Relaxed structures: SnGe2Si9

In SnGe2Si9, one Ge atom in 8 (site 2 of 2) was replaced by C or N. All runs used one cell of 48 atoms, in which the atoms and the lattice relaxed.

SnGe2Si9 (R3), relaxed in HSE06:
{"group": "R3", "cell": {"a": 6.789, "c": 19.431}, "sites": [["Ge", "3a", 0, 0, 0.5227], ["Ge", "3a", 0, 0, 0.6497], ["Si", "3a", 0, 0, 0.1864], ["Si", "3a", 0, 0, 0.3109], ["Si", "3a", 0, 0, 0.8461], ["Si", "9b", 0.0003, 0.6677, 0.1452], ["Si", "9b", 0.0084, 0.6526, 0.0236], ["Sn", "3a", 0, 0, 0.9777]]}

SnGe2Si9 (R3), relaxed in PBEsol:
{"group": "R3", "cell": {"a": 6.775, "c": 19.399}, "sites": [["Ge", "3a", 0, 0, 0.5231], ["Ge", "3a", 0, 0, 0.65], ["Si", "3a", 0, 0, 0.1863], ["Si", "3a", 0, 0, 0.3106], ["Si", "3a", 0, 0, 0.8458], ["Si", "9b", 0.0006, 0.6658, 0.8119], ["Si", "9b", 0.0088, 0.6524, 0.0236], ["Sn", "3a", 0, 0, 0.9776]]}

SnGe2Si9 (R3), relaxed in r2SCAN:
{"group": "R3", "cell": {"a": 6.789, "c": 19.456}, "sites": [["Ge", "3a", 0, 0, 0.5228], ["Ge", "3a", 0, 0, 0.6495], ["Si", "3a", 0, 0, 0.1864], ["Si", "3a", 0, 0, 0.3109], ["Si", "3a", 0, 0, 0.8463], ["Si", "9b", 0.0004, 0.6662, 0.8119], ["Si", "9b", 0.0081, 0.6519, 0.0236], ["Sn", "3a", 0, 0, 0.9778]]}

C substituting for Ge (site 2 of 2) in SnGe2Si9 (R3), 1 in 8, relaxed in HSE06:
{"group": "R3", "cell": {"a": 13.447, "c": 19.24}, "sites": [["C", "3a", 0, 0, 0.3492], ["Ge", "3a", 0, 0, 0.4604], ["Ge", "9b", 0.165, 0.3342, 0.6839], ["Ge", "9b", 0.1674, 0.336, 0.8119], ["Si", "3a", 0, 0, 0.151], ["Si", "3a", 0, 0, 0.6892], ["Si", "3a", 0, 0, 0.8142], ["Si", "9b", 0.0003, 0.1628, 0.1929], ["Si", "9b", 0.0006, 0.6672, 0.5218], ["Si", "9b", 0.0016, 0.1679, 0.8549], ["Si", "9b", 0.002, 0.5012, 0.8156], ["Si", "9b", 0.0032, 0.6791, 0.9771], ["Si", "9b", 0.0054, 0.1622, 0.6403], ["Si", "9b", 0.01, 0.1858, 0.9765], ["Si", "9b", 0.143, 0.0094, 0.317], ["Si", "9b", 0.1648, 0.0004, 0.5167], ["Si", "9b", 0.1668, 0.3346, 0.4858], ["Si", "9b", 0.1712, 0.8268, 0.0241], ["Sn", "3a", 0, 0, 0.0196], ["Sn", "9b", 0.0058, 0.5027, 0.0202]]}

C substituting for Ge (site 2 of 2) in SnGe2Si9 (R3), 1 in 8, relaxed in PBEsol:
{"group": "R3", "cell": {"a": 13.422, "c": 19.208}, "sites": [["C", "3a", 0, 0, 0.3491], ["Ge", "3a", 0, 0, 0.4599], ["Ge", "9b", 0.1651, 0.3346, 0.6837], ["Ge", "9b", 0.1674, 0.3359, 0.8116], ["Si", "3a", 0, 0, 0.1511], ["Si", "3a", 0, 0, 0.6896], ["Si", "3a", 0, 0, 0.8145], ["Si", "9b", 0.0005, 0.667, 0.5217], ["Si", "9b", 0.0018, 0.168, 0.8549], ["Si", "9b", 0.0024, 0.5013, 0.8159], ["Si", "9b", 0.0035, 0.6797, 0.977], ["Si", "9b", 0.006, 0.1621, 0.6401], ["Si", "9b", 0.0109, 0.1867, 0.9764], ["Si", "9b", 0.1427, 0.0096, 0.317], ["Si", "9b", 0.1629, 0.0001, 0.1932], ["Si", "9b", 0.1646, 0.0006, 0.5165], ["Si", "9b", 0.1667, 0.3345, 0.4859], ["Si", "9b", 0.1717, 0.8266, 0.0246], ["Sn", "3a", 0, 0, 0.0194], ["Sn", "9b", 0.0056, 0.5024, 0.02]]}

C substituting for Ge (site 2 of 2) in SnGe2Si9 (R3), 1 in 8, relaxed in r2SCAN:
{"group": "R3", "cell": {"a": 13.453, "c": 19.271}, "sites": [["C", "3a", 0, 0, 0.3489], ["Ge", "3a", 0, 0, 0.461], ["Ge", "9b", 0.1651, 0.3343, 0.6842], ["Ge", "9b", 0.1674, 0.3358, 0.8119], ["Si", "3a", 0, 0, 0.151], ["Si", "3a", 0, 0, 0.6892], ["Si", "3a", 0, 0, 0.8142], ["Si", "9b", 0.0002, 0.1629, 0.1928], ["Si", "9b", 0.0007, 0.6671, 0.5218], ["Si", "9b", 0.0017, 0.168, 0.8549], ["Si", "9b", 0.0019, 0.5012, 0.8154], ["Si", "9b", 0.003, 0.6792, 0.977], ["Si", "9b", 0.0059, 0.1624, 0.6405], ["Si", "9b", 0.0098, 0.1858, 0.9765], ["Si", "9b", 0.1433, 0.0095, 0.3167], ["Si", "9b", 0.1649, 0.0003, 0.517], ["Si", "9b", 0.1668, 0.3346, 0.4858], ["Si", "9b", 0.1711, 0.8269, 0.024], ["Sn", "3a", 0, 0, 0.0196], ["Sn", "9b", 0.0057, 0.5026, 0.0202]]}

N substituting for Ge (site 2 of 2) in SnGe2Si9 (R3), 1 in 8, spin-polarized, relaxed in HSE06:
{"group": "R3", "cell": {"a": 13.403, "c": 19.512}, "sites": [["Ge", "3a", 0, 0, 0.4847], ["Ge", "9b", 0.1659, 0.3356, 0.6852], ["Ge", "9b", 0.1675, 0.8322, 0.8112], ["N", "3a", 0, 0, 0.3207], ["Si", "3a", 0, 0, 0.1478], ["Si", "3a", 0, 0, 0.6914], ["Si", "3a", 0, 0, 0.8154], ["Si", "9b", 0.001, 0.6675, 0.1891], ["Si", "9b", 0.0011, 0.1685, 0.8552], ["Si", "9b", 0.0015, 0.5005, 0.1546], ["Si", "9b", 0.0019, 0.1645, 0.6462], ["Si", "9b", 0.002, 0.1655, 0.1876], ["Si", "9b", 0.0023, 0.6773, 0.9767], ["Si", "9b", 0.0122, 0.1891, 0.9759], ["Si", "9b", 0.1376, 0.0078, 0.3083], ["Si", "9b", 0.166, 0.4978, 0.1918], ["Si", "9b", 0.1672, 0.8321, 0.1465], ["Si", "9b", 0.1737, 0.8226, 0.0221], ["Sn", "3a", 0, 0, 0.0177], ["Sn", "9b", 0.0138, 0.5073, 0.0237]]}

N substituting for Ge (site 2 of 2) in SnGe2Si9 (R3), 1 in 8, spin-polarized, relaxed in PBEsol:
{"group": "R3", "cell": {"a": 13.352, "c": 19.495}, "sites": [["Ge", "3a", 0, 0, 0.4716], ["Ge", "9b", 0.1653, 0.335, 0.6853], ["Ge", "9b", 0.1674, 0.8321, 0.811], ["N", "3a", 0, 0, 0.3178], ["Si", "3a", 0, 0, 0.1484], ["Si", "3a", 0, 0, 0.6928], ["Si", "3a", 0, 0, 0.8161], ["Si", "9b", 0.0011, 0.1687, 0.8558], ["Si", "9b", 0.0014, 0.6678, 0.1892], ["Si", "9b", 0.0016, 0.1634, 0.646], ["Si", "9b", 0.0025, 0.6777, 0.9766], ["Si", "9b", 0.0026, 0.1668, 0.1876], ["Si", "9b", 0.0032, 0.5004, 0.1558], ["Si", "9b", 0.0131, 0.1901, 0.9762], ["Si", "9b", 0.1383, 0.0079, 0.3078], ["Si", "9b", 0.1629, 0.0016, 0.5253], ["Si", "9b", 0.168, 0.3373, 0.1471], ["Si", "9b", 0.1745, 0.8223, 0.0232], ["Sn", "3a", 0, 0, 0.0182], ["Sn", "9b", 0.0137, 0.5068, 0.0247]]}

N substituting for Ge (site 2 of 2) in SnGe2Si9 (R3), 1 in 8, spin-polarized, relaxed in r2SCAN:
{"group": "R3", "cell": {"a": 13.408, "c": 19.533}, "sites": [["Ge", "3a", 0, 0, 0.4843], ["Ge", "9b", 0.1659, 0.3356, 0.6854], ["Ge", "9b", 0.1674, 0.8322, 0.8112], ["N", "3a", 0, 0, 0.3208], ["Si", "3a", 0, 0, 0.1479], ["Si", "3a", 0, 0, 0.6914], ["Si", "3a", 0, 0, 0.8154], ["Si", "9b", 0.0008, 0.6673, 0.1891], ["Si", "9b", 0.0012, 0.1686, 0.8553], ["Si", "9b", 0.0014, 0.5004, 0.1545], ["Si", "9b", 0.0017, 0.1655, 0.1877], ["Si", "9b", 0.0021, 0.6775, 0.9767], ["Si", "9b", 0.0025, 0.1646, 0.646], ["Si", "9b", 0.012, 0.1892, 0.9759], ["Si", "9b", 0.1379, 0.008, 0.3083], ["Si", "9b", 0.1663, 0.4982, 0.1917], ["Si", "9b", 0.1672, 0.8321, 0.1466], ["Si", "9b", 0.1736, 0.8227, 0.0222], ["Sn", "3a", 0, 0, 0.0178], ["Sn", "9b", 0.0135, 0.5071, 0.0235]]}
